Relaxed structures: MgSiN2

A uniaxial stress strained MgSiN2 along [001]. Positive strain is tensile. The atoms and the rest of the lattice relaxed, so that the only stress is the imposed one.

MgSiN2 (I-42d), -1.6% uniaxial strain along [001], relaxed in PBE (Quantum ESPRESSO):
{"group": "I-42d", "cell": {"a": 4.656, "c": 7.952}, "sites": [["Mg", "4a", 0, 0, 0], ["N", "8d", 0.1873, 0.75, 0.625], ["Si", "4b", 0, 0, 0.5]]}

MgSiN2 (I-42d), -0.8% uniaxial strain along [001], relaxed in PBE (Quantum ESPRESSO):
{"group": "I-42d", "cell": {"a": 4.642, "c": 8.017}, "sites": [["Mg", "4a", 0, 0, 0], ["N", "8d", 0.1873, 0.75, 0.625], ["Si", "4b", 0, 0, 0.5]]}

MgSiN2 (I-42d), +0.8% uniaxial strain along [001], relaxed in PBE (Quantum ESPRESSO):
{"group": "I-42d", "cell": {"a": 4.614, "c": 8.146}, "sites": [["Mg", "4a", 0, 0, 0], ["N", "8d", 0.1873, 0.75, 0.625], ["Si", "4b", 0, 0, 0.5]]}

MgSiN2 (I-42d), +1.6% uniaxial strain along [001], relaxed in PBE (Quantum ESPRESSO):
{"group": "I-42d", "cell": {"a": 4.6, "c": 8.211}, "sites": [["Mg", "4a", 0, 0, 0], ["N", "8d", 0.1873, 0.75, 0.625], ["Si", "4b", 0, 0, 0.5]]}

MgSiN2 (I-42d), +1.6% uniaxial strain along [001], other dimensions held, relaxed in PBE (Quantum ESPRESSO):
{"group": "I-42d", "cell": {"a": 4.628, "c": 8.211}, "sites": [["Mg", "4a", 0, 0, 0], ["N", "8d", 0.1864, 0.75, 0.625], ["Si", "4b", 0, 0, 0.5]]}
